Relaxed structures: CdTe

In CdTe, one Cd atom in 18 was replaced by P or Zr. All runs used one cell of 36 atoms, in which the atoms and the lattice relaxed.

CdTe (started in P63mc), relaxed in B1WC (VASP):
{"group": "P3m1", "cell": {"a": 4.571, "c": 7.482}, "sites": [["Cd", "1b", "1/3", "2/3", 0.5002], ["Cd", "1c", "2/3", "1/3", 0.0002], ["Te", "1b", "1/3", "2/3", 0.1256], ["Te", "1c", "2/3", "1/3", 0.6254]]}

P substituting for Cd in CdTe (P63mc), 1 in 18, spin-polarized, relaxed in r2SCAN (our DFT code) (doubtful: the cell's symmetry or starting geometry may have kept it from a lower structure):
{"group": "R3m", "cell": {"a": 13.903, "c": 22.764}, "sites": [["Cd", "3a", 0, 0, 0.1118], ["Cd", "3a", 0, 0, 0.4454], ["Cd", "9b", 0.1041, 0.5521, 0.2775], ["Cd", "9b", 0.111, 0.222, 0.9442], ["Cd", "9b", 0.111, 0.222, 0.2784], ["Cd", "18c", 0.0003, 0.3355, 0.446], ["P", "3a", 0, 0, 0.762], ["Te", "3a", 0, 0, 0.3205], ["Te", "3a", 0, 0, 0.6492], ["Te", "3a", 0, 0, 0.987], ["Te", "9b", 0.1088, 0.2175, 0.8193], ["Te", "9b", 0.1106, 0.5553, 0.153], ["Te", "9b", 0.111, 0.2221, 0.1537], ["Te", "18c", 0.0009, 0.3338, 0.9874]]}

P substituting for Cd in CdTe (P63mc), 1 in 18, spin-polarized, relaxed in PBEsol (our DFT code) (doubtful: the cell's symmetry or starting geometry may have kept it from a lower structure):
{"group": "R3m", "cell": {"a": 13.787, "c": 22.457}, "sites": [["Cd", "3a", 0, 0, 0.1122], ["Cd", "3a", 0, 0, 0.7765], ["Cd", "9b", 0.1071, 0.5536, 0.9468], ["Cd", "9b", 0.1106, 0.2213, 0.9448], ["Cd", "9b", 0.1109, 0.2218, 0.6095], ["Cd", "18c", 0.0018, 0.3342, 0.7784], ["P", "3a", 0, 0, 0.439], ["Te", "3a", 0, 0, 0.3225], ["Te", "3a", 0, 0, 0.6515], ["Te", "3a", 0, 0, 0.9872], ["Te", "9b", 0.1102, 0.2204, 0.4835], ["Te", "9b", 0.1105, 0.221, 0.8197], ["Te", "9b", 0.1108, 0.2216, 0.1546], ["Te", "18c", 0.0021, 0.3341, 0.653]]}

P substituting for Cd in CdTe (P63mc), 1 in 18, spin-polarized, relaxed in r2SCAN+rVV10 (our DFT code) (doubtful: the cell's symmetry or starting geometry may have kept it from a lower structure):
{"group": "R3m", "cell": {"a": 13.802, "c": 22.659}, "sites": [["Cd", "3a", 0, 0, 0.1119], ["Cd", "3a", 0, 0, 0.7789], ["Cd", "9b", 0.104, 0.552, 0.9436], ["Cd", "9b", 0.1109, 0.2219, 0.6111], ["Cd", "9b", 0.1111, 0.2221, 0.945], ["Cd", "18c", 0.0006, 0.3363, 0.1126], ["P", "3a", 0, 0, 0.4279], ["Te", "3a", 0, 0, 0.3145], ["Te", "3a", 0, 0, 0.6543], ["Te", "3a", 0, 0, 0.9872], ["Te", "9b", 0.1079, 0.2159, 0.4863], ["Te", "9b", 0.1104, 0.5552, 0.8194], ["Te", "9b", 0.111, 0.5555, 0.4873], ["Te", "18c", 0.0008, 0.3336, 0.6542]]}

Zr substituting for Cd in CdTe (P63mc), 1 in 18, spin-polarized, relaxed in r2SCAN (our DFT code):
{"group": "R3m", "cell": {"a": 13.939, "c": 22.842}, "sites": [["Cd", "3a", 0, 0, 0.11], ["Cd", "3a", 0, 0, 0.4441], ["Cd", "9b", 0.1097, 0.5549, 0.6121], ["Cd", "9b", 0.1106, 0.5553, 0.2775], ["Cd", "9b", 0.1109, 0.2218, 0.2776], ["Cd", "18c", 0.0023, 0.3342, 0.1108], ["Te", "3a", 0, 0, 0.3195], ["Te", "3a", 0, 0, 0.6539], ["Te", "3a", 0, 0, 0.9854], ["Te", "9b", 0.1083, 0.5542, 0.4867], ["Te", "9b", 0.1107, 0.2215, 0.1528], ["Te", "9b", 0.1109, 0.2218, 0.4863], ["Te", "18c", 0.0007, 0.3335, 0.3195], ["Zr", "3a", 0, 0, 0.7803]]}

Zr substituting for Cd in CdTe (P63mc), 1 in 18, spin-polarized, relaxed in PBEsol (our DFT code):
{"group": "R3m", "cell": {"a": 13.789, "c": 22.597}, "sites": [["Cd", "3a", 0, 0, 0.1097], ["Cd", "3a", 0, 0, 0.4438], ["Cd", "9b", 0.1097, 0.5548, 0.612], ["Cd", "9b", 0.1109, 0.2218, 0.2774], ["Cd", "9b", 0.111, 0.222, 0.6111], ["Cd", "18c", 0.0025, 0.3346, 0.1107], ["Te", "3a", 0, 0, 0.3192], ["Te", "3a", 0, 0, 0.6558], ["Te", "3a", 0, 0, 0.9851], ["Te", "9b", 0.1091, 0.5546, 0.4865], ["Te", "9b", 0.1107, 0.2214, 0.4866], ["Te", "9b", 0.1107, 0.2214, 0.1527], ["Te", "18c", 0.0009, 0.3336, 0.3194], ["Zr", "3a", 0, 0, 0.7813]]}

Zr substituting for Cd in CdTe (P63mc), 1 in 18, spin-polarized, relaxed in r2SCAN+rVV10 (our DFT code):
{"group": "R3m", "cell": {"a": 13.847, "c": 22.711}, "sites": [["Cd", "3a", 0, 0, 0.1097], ["Cd", "3a", 0, 0, 0.444], ["Cd", "9b", 0.1095, 0.5548, 0.6121], ["Cd", "9b", 0.1109, 0.5554, 0.2775], ["Cd", "9b", 0.1109, 0.2218, 0.2775], ["Cd", "18c", 0.0024, 0.3342, 0.1107], ["Te", "3a", 0, 0, 0.3195], ["Te", "3a", 0, 0, 0.6541], ["Te", "3a", 0, 0, 0.9852], ["Te", "9b", 0.1077, 0.5538, 0.4869], ["Te", "9b", 0.1107, 0.2214, 0.1528], ["Te", "9b", 0.1109, 0.2217, 0.4864], ["Te", "18c", 0.0009, 0.3337, 0.3196], ["Zr", "3a", 0, 0, 0.7807]]}

Zr substituting for Cd in CdTe (P63mc), 1 in 18, spin-polarized, relaxed in HSE06 (our DFT code):
{"group": "R3m", "cell": {"a": 13.944, "c": 22.808}, "sites": [["Cd", "3a", 0, 0, 0.111], ["Cd", "3a", 0, 0, 0.7769], ["Cd", "9b", 0.1096, 0.5548, 0.2786], ["Cd", "9b", 0.111, 0.5555, 0.9441], ["Cd", "9b", 0.111, 0.222, 0.9445], ["Cd", "18c", 0.0015, 0.3336, 0.7777], ["Te", "3a", 0, 0, 0.3196], ["Te", "3a", 0, 0, 0.652], ["Te", "3a", 0, 0, 0.986], ["Te", "9b", 0.1079, 0.5539, 0.1535], ["Te", "9b", 0.1108, 0.2215, 0.8195], ["Te", "9b", 0.111, 0.222, 0.1527], ["Te", "18c", 0.0007, 0.3337, 0.9862], ["Zr", "3a", 0, 0, 0.4468]]}
